Relaxed structures from a DFT study of Mg on Zr's site in PbZrO3 (Pbam)

They can include metastable forms and reference structures, such as a clean host or a free molecule. Learned potentials proposed many of the starting structures, and made any amorphous part.

A periodic cell (MgO48Pb16Zr15, charge -2), relaxed in r2SCAN:
80
Lattice="-5.9157 0 8.2202 5.9157 0 8.2202 0 11.8259 0" pbc="T T T"
O -0.175 8.993 1.786
O 0.23 2.755 1.905
Mg 1.426 4.451 2.033
Zr -1.404 7.359 2.055
O 0.087 6.022 2.252
O -0.039 11.781 2.406
Pb 1.156 1.718 3.874
Pb 1.641 7.149 3.911
O -1.342 1.803 4.111
O 1.627 4.125 4.117
Pb -1.781 4.49 4.091
O -1.616 7.749 4.114
O 1.297 9.991 4.113
Pb -1.142 10.436 4.105
O -2.93 5.878 5.766
O 2.955 5.92 5.83
O -0.067 11.749 5.88
O -0.014 5.902 5.979
O -2.963 11.823 5.988
Zr 1.423 4.451 6.149
Zr 1.542 10.363 6.131
O 2.993 11.796 6.059
Zr -1.52 1.47 6.155
Zr 4.382 1.468 6.159
Zr -1.429 7.38 6.179
Zr -4.372 10.35 6.196
O -3.161 8.705 6.332
O 0.177 2.821 6.399
O -2.799 3.055 6.423
O 3.111 3.052 6.448
O 2.824 8.788 6.489
O -0.142 8.949 6.464
O -1.184 1.151 8.229
O 4.743 1.159 8.218
Pb 1.214 1.546 8.184
Pb 4.162 4.389 8.203
O -4.159 4.75 8.21
O 1.794 4.77 8.226
O 4.153 7.028 8.224
O -1.794 7.061 8.214
Pb 1.762 7.468 8.197
Pb -1.169 10.305 8.169
Pb 4.699 10.283 8.205
O -4.718 10.683 8.219
O 1.183 10.707 8.224
Pb -4.701 1.639 8.279
Pb -1.864 4.363 8.302
Pb -4.208 7.264 8.329
O 3.146 3.087 10.015
O 2.768 8.742 10.025
O -0.184 9.014 9.997
O 0.204 2.81 10.05
O -2.745 3.077 10.124
O -3.158 8.713 10.086
Zr -1.52 1.433 10.277
Zr 4.389 1.481 10.258
Zr 1.424 4.446 10.28
Zr -1.418 7.386 10.283
Zr -4.386 10.344 10.28
Zr 1.532 10.362 10.271
O -2.991 0.022 10.405
O 2.941 0.015 10.438
O 0.002 5.902 10.387
O -2.958 5.934 10.591
O 2.989 5.886 10.654
O 0.001 11.817 10.676
Pb -1.927 4.405 12.134
Pb 1.157 1.451 12.348
O -1.343 1.826 12.336
O 1.645 4.066 12.324
O -1.513 7.738 12.322
O 1.314 9.973 12.33
Pb 1.826 7.424 12.388
Pb -1.128 10.324 12.396
O 0.012 0.001 13.999
O 0.059 5.976 14.295
Zr -1.456 7.363 14.346
Zr 1.415 4.45 14.39
O 0.166 2.834 14.623
O -0.222 9.042 14.596

A periodic cell (MgO48Pb16Zr15), relaxed in r2SCAN:
80
Lattice="-5.9157 0 8.2202 5.9157 0 8.2202 0 11.8259 0" pbc="T T T"
O -0.101 8.93 1.806
O 0.235 2.737 1.907
Mg 1.351 4.469 1.996
Zr -1.464 7.372 2.048
O -0.014 5.97 2.3
O -0.101 11.739 2.365
Pb 1.177 1.655 3.883
Pb 1.401 7.24 3.873
Pb -1.77 4.484 4.002
O -1.373 1.799 4.11
O 1.676 4.055 4.102
O -1.542 7.739 4.128
O 1.274 10.032 4.119
Pb -1.15 10.386 4.152
O 3.373 5.553 5.605
O -2.813 5.837 5.821
O -0.033 11.783 5.943
O 0.205 6.026 5.965
O -2.927 11.787 5.999
O 3.05 11.786 5.98
Zr 1.572 10.376 6.134
Zr -1.528 1.471 6.153
Zr 4.41 1.525 6.169
Zr 1.453 4.391 6.174
Zr -1.377 7.348 6.188
Zr -4.379 10.381 6.196
O -3.188 8.671 6.333
O 0.131 2.89 6.369
O -2.868 3.01 6.447
O 2.766 8.675 6.401
O -0.165 8.999 6.453
O 2.987 2.941 6.635
Pb 1.29 1.522 8.139
Pb -1.145 10.294 8.139
O 4.712 1.153 8.212
Pb -1.816 4.395 8.212
Pb 4.186 4.382 8.201
O -4.122 4.804 8.221
O 1.721 4.844 8.236
O -1.73 7.039 8.249
O 4.133 7.02 8.194
Pb -4.24 7.267 8.203
Pb 1.729 7.538 8.224
O -4.695 10.699 8.233
O 1.209 10.692 8.237
O -1.246 1.223 8.257
Pb -4.701 1.64 8.27
Pb 4.72 10.285 8.299
O -0.09 8.91 9.971
O 2.86 8.861 9.999
O 0.321 2.696 10.083
O 3.155 3.137 10.059
O -2.662 3.224 10.135
O -3.071 8.767 10.157
Zr -1.484 1.464 10.252
Zr 4.386 1.479 10.256
Zr 1.397 4.434 10.292
Zr -1.479 7.447 10.329
Zr 1.512 10.35 10.31
Zr -4.369 10.376 10.287
O -3.046 0.142 10.486
O 2.813 0.126 10.469
O 2.877 5.954 10.625
O -0.374 5.521 10.728
O -3.053 5.965 10.707
O -0.093 11.821 10.771
Pb -2.059 4.431 11.936
Pb 1.329 1.462 12.215
O 1.676 4.08 12.341
O -1.387 7.77 12.344
O -1.418 2.32 12.37
O 1.307 9.973 12.353
Pb 1.767 7.426 12.54
Pb -1.183 10.331 12.475
O 0.021 0.095 13.954
O 0.285 6.164 14.348
Zr -1.404 7.372 14.34
Zr 1.445 4.442 14.397
O -0.24 9.081 14.627
O 0.071 2.971 14.758

A periodic cell (MgO48Pb16Zr15, charge -1, atomic moments summing to 0.9 μB), relaxed in r2SCAN:
80
Lattice="-5.9157 0 8.2202 5.9157 0 8.2202 0 11.8259 0" pbc="T T T"
O -0.198 9.017 1.819
O 0.214 2.755 1.891
Mg 1.39 4.452 2.013
Zr -1.423 7.359 2.049
O 0.137 6.084 2.233
O -0.039 11.787 2.397
Pb 1.608 7.267 3.834
Pb 1.145 1.657 3.869
O -1.357 1.817 4.103
O 1.629 4.081 4.112
Pb -1.792 4.49 4.075
O -1.576 7.74 4.114
O 1.275 9.991 4.107
Pb -1.153 10.393 4.087
O 3.156 5.709 5.803
O -2.881 5.861 5.772
O -0.048 11.776 5.887
O 0.066 5.959 6.011
O -2.962 11.812 5.977
O 3.033 11.752 6.017
Zr -1.532 1.466 6.144
Zr 1.54 10.358 6.124
Zr 4.379 1.47 6.175
Zr 1.403 4.434 6.154
Zr -1.414 7.374 6.173
Zr -4.385 10.361 6.179
O -3.194 8.686 6.293
O 0.134 2.856 6.418
O -2.836 3.043 6.424
O 2.771 8.711 6.423
O 3.026 2.964 6.528
O -0.173 8.985 6.452
Pb -1.174 10.319 8.139
O 4.735 1.117 8.215
O -1.22 1.15 8.226
Pb 1.241 1.563 8.162
Pb 4.154 4.399 8.162
O -4.15 4.799 8.208
O 1.785 4.82 8.208
O -1.82 7.08 8.22
O 4.148 7.057 8.207
Pb -4.26 7.269 8.232
Pb 1.743 7.481 8.219
Pb 4.685 10.275 8.232
O -4.72 10.67 8.215
O 1.181 10.694 8.22
Pb -4.715 1.649 8.277
Pb -1.857 4.377 8.271
O 0.199 2.822 10.023
O 3.12 3.076 9.984
O 2.778 8.776 10.021
O -0.197 9.032 9.993
O -2.756 3.101 10.115
Zr -1.52 1.445 10.244
O -3.218 8.647 10.167
Zr 4.374 1.49 10.251
Zr 1.421 4.456 10.268
Zr -1.408 7.406 10.275
Zr -4.393 10.35 10.267
Zr 1.518 10.359 10.278
O -2.994 0.032 10.433
O -0.014 5.899 10.392
O 2.902 0.041 10.465
O 3.006 5.881 10.636
O -0.021 0.034 10.723
O -2.912 5.87 10.65
Pb -2.053 4.362 12.096
Pb 1.225 1.428 12.297
O -1.376 1.997 12.343
O 1.65 4.09 12.32
O -1.493 7.732 12.319
O 1.292 9.972 12.328
Pb 1.792 7.412 12.444
Pb -1.165 10.313 12.401
O 0.022 0.054 13.951
O 0.174 6.079 14.291
Zr -1.446 7.372 14.334
Zr 1.423 4.443 14.389
O -0.25 9.075 14.585
O 0.095 2.911 14.686

A periodic cell (MgO48Pb16Zr15), relaxed in r2SCAN:
80
Lattice="-5.9157 0 8.2202 5.9157 0 8.2202 0 11.8259 0" pbc="T T T"
O -0.136 8.994 1.846
O 0.278 2.684 1.938
Mg 1.433 4.429 2.023
Zr -1.413 7.34 2.067
Zr 1.485 10.316 2.11
O -0.024 5.904 2.356
O -0.105 0 2.515
Pb 0.981 1.565 3.744
Pb -1.727 4.532 4.016
Pb 1.593 7.207 4.041
O -1.345 1.911 4.089
O -1.641 7.779 4.116
O 1.276 9.947 4.141
O 1.609 3.618 4.181
Pb -1.219 10.276 4.18
O 0.355 0.378 5.545
O 2.941 5.857 5.722
O -2.903 5.884 5.792
O 0.063 5.965 5.895
O -2.739 11.681 6.026
Zr 1.573 10.378 6.138
O 3.146 11.681 6.076
Zr -1.528 1.54 6.161
Zr 4.389 1.486 6.175
Zr 1.419 4.397 6.213
Zr -1.428 7.368 6.181
Zr -4.336 10.392 6.22
O -3.238 8.643 6.331
O -2.886 2.988 6.419
O -0.302 9.15 6.35
O 3.056 2.995 6.547
O 2.763 8.758 6.468
O 0.018 2.967 6.582
O -1.252 1.087 8.234
O 4.739 1.156 8.249
Pb 1.188 1.527 8.208
Pb -4.699 1.606 8.234
Pb 4.175 4.38 8.215
O -4.167 4.794 8.208
O 1.768 4.792 8.225
O 4.153 7.028 8.226
O -1.796 7.105 8.219
Pb 4.67 10.277 8.195
O 1.11 10.736 8.171
Pb -1.828 4.398 8.271
Pb -4.214 7.259 8.269
Pb 1.752 7.479 8.294
Pb -1.253 10.242 8.273
O -4.669 10.719 8.267
O 3.156 3.145 10.028
O 2.83 8.83 9.966
O -0.098 8.905 9.966
O 0.204 2.758 10.1
O -2.683 3.173 10.086
O -3.042 8.879 10.097
Zr 4.267 1.462 10.233
Zr -1.569 1.47 10.289
Zr 1.394 4.469 10.293
Zr -1.464 7.386 10.327
Zr 1.469 10.339 10.28
O 2.81 0.087 10.391
O -0.12 5.821 10.395
O 2.912 5.952 10.627
O -0.137 11.753 10.626
O -3.049 5.964 10.685
O -3.324 0.359 10.765
Pb -1.858 4.38 12.112
Pb 1.135 1.499 12.258
O 1.586 4.088 12.324
O -1.516 7.764 12.346
O 1.348 10.021 12.343
O -1.303 1.829 12.355
Pb 1.757 7.439 12.484
Pb -1.164 10.333 12.521
O 0.109 0.065 14.065
O 0.097 6.044 14.291
Zr 1.411 4.453 14.387
Zr -1.472 7.355 14.359
O -0.256 9.079 14.598
O 0.094 2.908 14.682

A periodic cell (MgO96Pb32Zr31, charge -2), relaxed in r2SCAN:
160
Lattice="0 11.8259 -8.2202 0 -11.8259 -8.2202 -11.8314 0 -8.2202" pbc="T T T"
O -8.897 0.012 -22.467
Pb -10.66 1.722 -20.777
O -10.526 -1.841 -20.552
O -10.219 4.12 -20.538
O -5.911 -0.004 -18.871
O -8.836 -0.045 -18.594
Zr -10.418 -7.381 -18.478
Zr -10.298 -1.463 -18.498
Zr -7.466 1.466 -18.498
Zr -10.41 4.449 -18.505
O -11.652 -9.007 -18.258
O -9.087 -3.116 -18.285
O -6.122 -2.811 -18.254
O -11.663 2.831 -18.235
O -5.73 2.812 -18.245
O -8.722 3.058 -18.213
O -10.078 -7.076 -16.453
Pb -10.618 1.532 -16.453
Pb -7.679 4.393 -16.452
Pb -10.076 7.456 -16.457
Pb -10.622 -10.195 -16.366
O -7.702 -4.763 -16.444
Pb -10.111 -4.508 -16.384
Pb -7.145 -1.532 -16.449
O -10.648 -1.136 -16.429
O -4.743 -1.134 -16.442
O -7.084 1.125 -16.437
O -1.19 1.17 -16.442
Pb -4.706 1.524 -16.441
O -10.054 4.78 -16.428
O -7.696 7.034 -16.431
Pb -7.776 -7.438 -16.348
O -9.076 -3.108 -14.602
O -3.156 -3.098 -14.632
O -6.11 -2.807 -14.648
O -11.637 2.812 -14.627
O -5.723 2.813 -14.631
O -8.682 3.091 -14.633
O -2.768 3.104 -14.629
O -9.064 8.736 -14.632
O -11.612 -9.078 -14.536
O -8.669 -8.749 -14.543
Zr -7.443 -10.381 -14.392
Mg -10.417 -7.37 -14.408
Zr -4.497 -7.383 -14.386
Zr -7.341 -4.443 -14.369
Zr -10.298 -1.483 -14.375
Zr -4.388 -1.464 -14.382
Zr -7.456 1.461 -14.382
Zr -1.542 1.478 -14.393
Zr -10.415 4.447 -14.376
Zr -4.497 4.441 -14.379
Zr -7.343 7.373 -14.388
Zr -10.305 10.364 -14.387
O -5.91 -5.912 -14.266
O -11.78 -5.82 -14.17
O -8.881 -0.002 -14.23
O -2.982 0.01 -14.229
O -5.907 5.916 -14.236
O -8.872 -5.896 -14.047
O -2.969 -5.915 -14.002
O -0.057 -0.058 -14.046
O -5.925 -0.005 -13.994
O -8.875 5.91 -13.994
O -2.947 5.902 -13.999
Pb -7.844 -7.434 -12.505
Pb -10.203 -4.672 -12.523
Pb -1.756 4.481 -12.36
Pb -4.773 -10.359 -12.334
O -7.252 -10.024 -12.322
O -4.287 -7.747 -12.327
Pb -1.81 -7.376 -12.325
Pb -4.13 -4.454 -12.324
O -7.441 -4.081 -12.334
O -1.635 -4.08 -12.331
O -4.603 -1.854 -12.329
O -10.537 -1.838 -12.327
Pb -7.085 -1.49 -12.324
Pb -1.142 -1.405 -12.319
Pb -10.677 1.461 -12.32
Pb -4.758 1.463 -12.312
O -7.249 1.838 -12.332
O -1.335 1.818 -12.328
O -10.192 4.061 -12.332
O -4.288 4.071 -12.334
Pb -7.736 4.444 -12.31
Pb -10.032 7.396 -12.301
Pb -4.112 7.38 -12.34
O -7.548 7.753 -12.332
O -4.596 9.979 -12.327
Pb -7.072 10.354 -12.311
O -2.962 -5.916 -10.657
O -5.932 -0.013 -10.659
O -8.879 5.911 -10.663
O -2.957 5.905 -10.668
O -8.897 -5.894 -10.623
O -0.062 -0.064 -10.579
O -8.879 0.001 -10.455
O -5.891 -5.882 -10.37
O -0.009 -5.916 -10.434
O -2.996 0.026 -10.426
O -5.911 5.92 -10.437
O -0.029 5.899 -10.442
Zr -1.538 -10.359 -10.278
Zr -4.51 -7.374 -10.279
Zr -7.376 -4.462 -10.314
Zr -1.424 -4.443 -10.281
Zr -10.294 -1.476 -10.287
Zr -4.391 -1.469 -10.275
Zr -7.464 1.469 -10.277
Zr -1.517 1.461 -10.286
Zr -4.497 4.444 -10.286
Zr -7.351 7.376 -10.269
Zr -1.43 7.384 -10.27
Zr -4.381 10.359 -10.274
O -5.706 2.792 -10.065
O -2.765 -8.72 -10.029
O -3.154 -3.098 -10.032
O -0.18 -2.852 -10.004
O -6.108 -2.823 -10.01
O -8.688 3.091 -10.046
O -2.772 3.087 -10.021
O -3.161 8.72 -10.027
O -0.184 8.995 -10.004
O -9.007 -3.029 -9.95
Pb -1.734 -7.441 -8.216
O -4.126 -7.055 -8.218
O -1.786 -4.795 -8.223
Pb -4.191 -4.39 -8.226
Pb -7.153 -1.573 -8.248
Pb -1.19 -1.517 -8.248
O -10.654 -1.126 -8.224
O -4.732 -1.127 -8.221
O -1.192 1.15 -8.211
O -7.093 1.151 -8.224
Pb -4.695 1.53 -8.241
Pb -1.743 4.367 -8.238
O -4.137 4.767 -8.224
O -1.797 7.037 -8.219
Pb -4.182 7.429 -8.207
Pb -1.183 10.316 -8.2
O -3.169 -3.104 -6.407
O -6.109 -2.825 -6.421
O -0.205 -2.801 -6.403
O -5.706 2.795 -6.382
O -2.763 3.1 -6.41
O -0.177 8.974 -6.44
Zr -1.404 -4.468 -6.17
Zr -4.382 -1.474 -6.17
Zr -1.538 1.465 -6.161
Zr -1.426 7.376 -6.159
O -2.967 0.003 -6.007
O -0.015 5.901 -6.004
O -5.917 -0.017 -5.769
O -0.007 0.004 -5.777
O -1.632 -4.07 -4.103
Pb -1.151 -1.467 -4.128
O -1.334 1.846 -4.108
O -0.021 -0.007 -2.438
O -2.971 0.007 -2.201

A periodic cell (MgO96Pb32Zr31), relaxed in r2SCAN:
160
Lattice="0 11.8259 -8.2202 0 -11.8259 -8.2202 -11.8314 0 -8.2202" pbc="T T T"
O -8.924 0.114 -22.403
Pb -10.66 1.643 -20.793
O -10.516 -1.819 -20.552
O -10.195 4.05 -20.562
O -5.907 0.094 -18.966
O -11.768 -5.841 -18.662
O -8.772 -0.042 -18.671
O -11.676 6.003 -18.702
Zr -10.421 -7.379 -18.504
Zr -10.266 -1.43 -18.509
Zr -7.433 1.527 -18.489
Zr -10.385 4.386 -18.496
O -11.68 -8.975 -18.27
O -9.093 -3.132 -18.291
O -6.16 -2.751 -18.275
O -11.709 2.9 -18.226
O -8.834 2.949 -18.051
O -5.799 2.923 -18.132
Pb -7.75 -7.397 -16.467
O -10.073 -7.049 -16.478
Pb -10.114 -4.488 -16.471
O -4.767 -1.113 -16.464
O -7.092 1.113 -16.456
O -1.189 1.167 -16.452
Pb -10.592 1.522 -16.46
Pb -7.646 4.393 -16.459
O -10.035 4.888 -16.473
O -7.714 7.038 -16.468
Pb -10.647 -10.213 -16.405
O -7.677 -4.804 -16.426
Pb -7.134 -1.52 -16.426
O -10.613 -1.16 -16.437
Pb -4.693 1.541 -16.433
Pb -10.121 7.484 -16.395
O -3.085 -3.013 -14.707
O -6.022 -2.934 -14.699
O -11.64 2.828 -14.658
O -8.696 3.098 -14.675
O -11.604 -9.089 -14.56
O -9.039 -3.131 -14.565
O -5.715 2.806 -14.625
O -2.748 3.135 -14.63
O -9.026 8.784 -14.621
O -8.59 -8.616 -14.549
Mg -10.498 -7.36 -14.469
Zr -4.527 -7.393 -14.356
Zr -10.304 -1.488 -14.373
Zr -4.387 -1.462 -14.383
Zr -7.471 1.459 -14.4
Zr -1.547 1.479 -14.397
Zr -10.42 4.469 -14.413
Zr -4.497 4.456 -14.379
Zr -7.348 7.382 -14.403
Zr -10.284 10.395 -14.386
Zr -7.378 -4.412 -14.338
O -3.03 0.056 -14.25
O -5.92 5.917 -14.264
O -8.922 0.025 -14.238
O -3.065 -5.865 -14.051
O -11.83 -5.826 -14.134
O -0.069 -0.063 -14.065
O -8.964 -5.892 -13.97
O -5.971 -0.046 -14.036
O -8.892 5.938 -14.02
O -2.961 5.927 -13.985
O -6.284 -6.287 -13.939
Pb -8.001 -7.418 -12.728
Pb -10.382 -4.628 -12.543
Pb -1.802 -7.35 -12.383
Pb -4.768 1.488 -12.355
O -7.266 1.825 -12.356
O -10.201 4.095 -12.366
Pb -7.749 4.45 -12.352
Pb -1.748 4.485 -12.427
O -7.33 -9.506 -12.301
O -4.249 -7.76 -12.308
O -1.63 -4.07 -12.337
O -7.348 -4.027 -12.333
O -10.555 -1.849 -12.336
O -4.606 -1.836 -12.334
Pb -7.104 -1.45 -12.287
Pb -1.129 -1.427 -12.299
Pb -10.68 1.471 -12.347
O -1.355 1.818 -12.334
O -4.272 4.076 -12.338
Pb -10.028 7.407 -12.294
Pb -4.107 7.391 -12.287
O -7.516 7.727 -12.339
O -4.625 9.983 -12.331
Pb -7.11 10.337 -12.264
Pb -4.16 -4.414 -12.185
O -8.51 -6.245 -10.878
O -2.88 -5.949 -10.652
O -11.823 0.008 -10.66
O -5.923 0.001 -10.656
O -8.838 5.898 -10.655
O -0.016 -0.017 -10.563
O -2.896 5.876 -10.64
O -8.835 -0.057 -10.477
O -5.849 5.976 -10.454
O -2.969 0.004 -10.427
Zr -1.53 -10.356 -10.287
Zr -4.479 -7.378 -10.273
O -5.702 -5.732 -10.333
Zr -7.344 -4.461 -10.337
Zr -1.408 -4.434 -10.285
Zr -10.291 -1.499 -10.292
Zr -4.39 -1.445 -10.272
Zr -7.471 1.474 -10.303
Zr -1.522 1.469 -10.291
Zr -4.489 4.444 -10.287
Zr -7.332 7.377 -10.276
Zr -1.387 7.367 -10.27
Zr -4.391 10.383 -10.291
O -3.209 -3.139 -10.095
O -5.741 2.818 -10.094
O -8.725 3.07 -10.094
O -3.177 8.726 -10.058
O -2.796 -8.752 -9.985
O -9.066 -3.156 -10.045
O -6.124 -2.808 -10.003
O -0.191 -2.805 -10.036
O -2.832 3.047 -9.963
O -0.204 9.027 -10.007
Pb -4.234 -4.438 -8.267
Pb -7.153 -1.577 -8.262
Pb -1.159 -1.512 -8.256
Pb -4.631 1.558 -8.301
Pb -1.728 -7.439 -8.239
O -4.096 -7.006 -8.205
O -1.784 -4.754 -8.233
O -10.606 -1.141 -8.226
O -4.753 -1.088 -8.214
O -7.145 1.202 -8.219
O -1.228 1.152 -8.215
Pb -1.78 4.372 -8.218
O -4.232 4.759 -8.194
O -1.769 7.054 -8.232
Pb -4.14 7.48 -8.226
Pb -1.186 10.305 -8.171
O -6.107 -2.809 -6.454
O -3.141 -3.034 -6.373
O -0.162 -2.834 -6.419
O -5.619 2.707 -6.383
O -2.771 3.123 -6.383
O -0.139 8.964 -6.429
Zr -1.447 -4.436 -6.19
Zr -4.403 -1.484 -6.169
Zr -7.396 1.471 -6.217
Zr -1.532 1.467 -6.182
Zr -1.448 7.402 -6.152
O -3.069 0.098 -5.962
O -0.059 5.886 -6.032
O -0.033 -0.016 -5.804
O -5.997 0.032 -5.651
Pb -4.602 1.432 -4.202
O -1.585 -4.068 -4.095
Pb -1.163 -1.471 -4.09
O -1.336 1.856 -4.119
O -2.965 0.007 -2.253

A periodic cell (MgO96Pb32Zr31, charge -1, atomic moments summing to 0.8 μB), relaxed in r2SCAN:
160
Lattice="0 11.8259 -8.2202 0 -11.8259 -8.2202 -11.8314 0 -8.2202" pbc="T T T"
O -8.888 0.038 -22.433
Pb -10.667 1.659 -20.778
O -10.523 -1.832 -20.554
O -10.216 4.072 -20.539
O -5.904 0.037 -18.915
O -11.81 -5.89 -18.652
O -8.799 -0.057 -18.625
O -11.794 5.945 -18.65
Zr -10.411 -7.38 -18.48
Zr -10.285 -1.455 -18.504
Zr -7.453 1.477 -18.472
Zr -10.423 4.435 -18.486
O -11.656 -8.994 -18.25
O -9.09 -3.126 -18.308
O -6.139 -2.78 -18.268
O -11.683 2.854 -18.213
O -5.75 2.851 -18.201
O -8.768 3.005 -18.158
O -10.068 -7.046 -16.451
Pb -7.138 -1.513 -16.455
O -4.757 -1.124 -16.451
Pb -10.608 1.534 -16.453
Pb -7.671 4.403 -16.477
Pb -10.629 -10.2 -16.377
Pb -7.767 -7.417 -16.366
O -7.713 -4.752 -16.432
Pb -10.135 -4.492 -16.436
O -10.626 -1.161 -16.43
O -7.078 1.108 -16.435
O -1.183 1.162 -16.447
Pb -4.691 1.541 -16.432
O -10.046 4.821 -16.44
O -7.701 7.046 -16.441
Pb -10.096 7.473 -16.42
O -6.112 -2.804 -14.651
O -8.689 3.085 -14.656
O -3.149 -3.084 -14.643
O -11.636 2.825 -14.643
O -5.723 2.823 -14.633
O -2.771 3.103 -14.638
O -9.056 8.745 -14.619
O -11.615 -9.074 -14.55
O -8.66 -8.727 -14.536
O -9.131 -3.189 -14.531
Mg -10.445 -7.374 -14.426
Zr -4.493 -7.38 -14.385
Zr -7.316 -4.43 -14.365
Zr -10.298 -1.482 -14.378
Zr -4.384 -1.458 -14.384
Zr -7.454 1.467 -14.38
Zr -1.541 1.483 -14.397
Zr -4.491 4.448 -14.383
Zr -10.406 4.452 -14.382
Zr -7.338 7.376 -14.392
Zr -10.293 10.376 -14.386
O -5.916 -5.925 -14.247
O -11.728 -5.769 -14.182
O -8.862 -0.023 -14.231
O -2.981 0.014 -14.239
O -5.888 5.934 -14.242
O -0.044 -0.046 -14.053
O -8.822 -5.963 -13.988
O -2.959 -5.913 -14.004
O -11.82 0.005 -14.003
O -5.918 0.005 -13.994
O -8.86 5.911 -14.001
O -2.924 5.898 -13.999
Pb -10.214 -4.581 -12.57
Pb -7.969 -7.487 -12.533
Pb -1.773 4.468 -12.358
Pb -4.729 -10.351 -12.348
O -7.259 -9.841 -12.312
O -4.283 -7.745 -12.326
Pb -1.796 -7.365 -12.34
Pb -4.134 -4.452 -12.302
O -7.422 -4.067 -12.335
O -1.623 -4.065 -12.335
O -10.545 -1.853 -12.328
O -4.598 -1.844 -12.33
Pb -7.084 -1.468 -12.319
Pb -1.135 -1.423 -12.325
Pb -10.673 1.459 -12.322
Pb -4.753 1.464 -12.317
O -7.256 1.843 -12.336
O -1.337 1.817 -12.331
O -10.187 4.073 -12.336
O -4.266 4.081 -12.335
Pb -7.729 4.458 -12.32
Pb -10.025 7.403 -12.302
Pb -4.1 7.394 -12.333
O -7.524 7.742 -12.332
O -4.601 9.976 -12.327
Pb -7.082 10.332 -12.298
O -8.745 -6.055 -10.688
O -2.928 -5.929 -10.663
O -5.92 0.001 -10.659
O -8.857 5.906 -10.659
O -2.927 5.897 -10.66
O -0.031 -0.039 -10.58
O -8.857 -0.023 -10.462
O -5.817 -5.827 -10.37
O -2.985 0.016 -10.423
O -5.888 5.942 -10.429
Zr -1.53 -10.36 -10.283
Zr -4.498 -7.372 -10.28
Zr -7.356 -4.46 -10.324
Zr -1.42 -4.439 -10.287
Zr -10.291 -1.483 -10.287
Zr -4.389 -1.464 -10.274
Zr -7.464 1.472 -10.286
Zr -1.518 1.456 -10.286
Zr -4.492 4.45 -10.283
Zr -7.344 7.381 -10.268
Zr -1.415 7.388 -10.271
Zr -4.381 10.37 -10.283
O -5.713 2.807 -10.066
O -2.77 -8.733 -10.018
O -9.04 -3.094 -9.995
O -3.164 -3.104 -10.044
O -6.113 -2.813 -10.007
O -0.183 -2.831 -10.02
O -8.696 3.085 -10.041
O -2.784 3.076 -10.009
O -3.166 8.727 -10.042
O -0.193 9.016 -10.004
Pb -7.147 -1.573 -8.254
Pb -4.671 1.547 -8.26
Pb -1.733 -7.439 -8.229
O -4.111 -7.036 -8.216
O -1.777 -4.776 -8.225
Pb -4.193 -4.395 -8.232
Pb -1.192 -1.517 -8.248
O -10.632 -1.137 -8.223
O -4.746 -1.111 -8.214
O -1.195 1.14 -8.211
O -7.104 1.158 -8.223
Pb -1.745 4.369 -8.232
O -4.137 4.776 -8.224
O -1.789 7.053 -8.222
Pb -4.163 7.44 -8.218
Pb -1.184 10.317 -8.198
O -3.172 -3.087 -6.388
O -6.12 -2.804 -6.423
O -0.218 -2.78 -6.393
O -5.69 2.794 -6.402
O -2.758 3.097 -6.413
O -0.168 8.987 -6.434
Zr -1.404 -4.46 -6.175
Zr -4.388 -1.469 -6.163
Zr -7.421 1.452 -6.199
Zr -1.531 1.466 -6.166
Zr -1.423 7.383 -6.159
O -2.981 0.021 -5.994
O -0.005 5.91 -6.009
O -5.934 0.02 -5.716
O -1.61 -4.065 -4.102
Pb -1.155 -1.472 -4.128
O -1.322 1.844 -4.111
O 0 0.002 -2.44
O -2.966 0.009 -2.212

A periodic cell (MgO48Pb16Zr15), relaxed in HSE06:
80
Lattice="-5.9157 0 8.2202 5.9157 0 8.2202 0 11.8259 0" pbc="T T T"
O -0.115 8.936 1.827
O 0.22 2.731 1.911
Mg 1.331 4.476 1.992
Zr -1.463 7.37 2.051
O -0.007 6.001 2.294
O -0.094 11.736 2.337
Pb 1.148 1.673 3.871
Pb 1.427 7.228 3.852
Pb -1.825 4.479 4.005
O -1.365 1.759 4.109
O 1.669 4.045 4.111
O -1.547 7.71 4.128
O 1.275 10.066 4.123
Pb -1.1 10.393 4.151
O 3.38 5.549 5.569
O -2.826 5.856 5.834
O 0.201 6.012 5.976
O -2.936 11.799 6.015
O -0.037 11.776 5.976
O 3.043 11.803 6.001
Zr 1.59 10.389 6.136
Zr -1.537 1.466 6.151
Zr 4.401 1.529 6.176
Zr 1.445 4.382 6.167
Zr -1.357 7.337 6.183
Zr -4.366 10.388 6.192
O -3.177 8.687 6.31
O 0.142 2.882 6.36
O -2.85 3.024 6.417
O 2.774 8.69 6.396
O -0.164 8.993 6.435
O 2.995 2.947 6.642
Pb 1.256 1.527 8.136
Pb -1.112 10.266 8.127
O 4.71 1.19 8.213
Pb -1.846 4.382 8.206
Pb 4.131 4.363 8.235
O -4.119 4.796 8.21
O 1.719 4.81 8.235
O 4.122 7.048 8.19
O -1.733 7.07 8.247
Pb -4.199 7.274 8.178
Pb 1.776 7.566 8.213
O -4.692 10.653 8.231
O 1.213 10.651 8.241
O -1.243 1.264 8.256
Pb -4.746 1.657 8.268
Pb 4.766 10.258 8.298
O -0.108 8.917 9.995
O 2.844 8.854 10.022
O 0.323 2.704 10.094
O 3.148 3.121 10.081
O -2.643 3.223 10.142
Zr -1.49 1.459 10.244
O -3.089 8.752 10.177
Zr 4.368 1.465 10.26
Zr 1.377 4.44 10.299
Zr -1.478 7.445 10.34
Zr 1.517 10.347 10.31
Zr -4.353 10.377 10.29
O -3.03 0.127 10.467
O 2.814 0.113 10.46
O 2.885 5.937 10.613
O -0.388 5.51 10.729
O -3.042 5.966 10.719
O -0.087 0.017 10.768
Pb -2.084 4.424 11.936
Pb 1.302 1.455 12.209
O 1.672 4.102 12.341
O -1.39 7.774 12.347
O -1.426 2.338 12.376
O 1.303 9.998 12.354
Pb -1.149 10.329 12.48
Pb 1.81 7.445 12.556
O 0.014 0.098 13.963
O 0.276 6.156 14.349
Zr -1.393 7.367 14.33
Zr 1.437 4.446 14.398
O -0.226 9.066 14.612
O 0.086 2.963 14.75
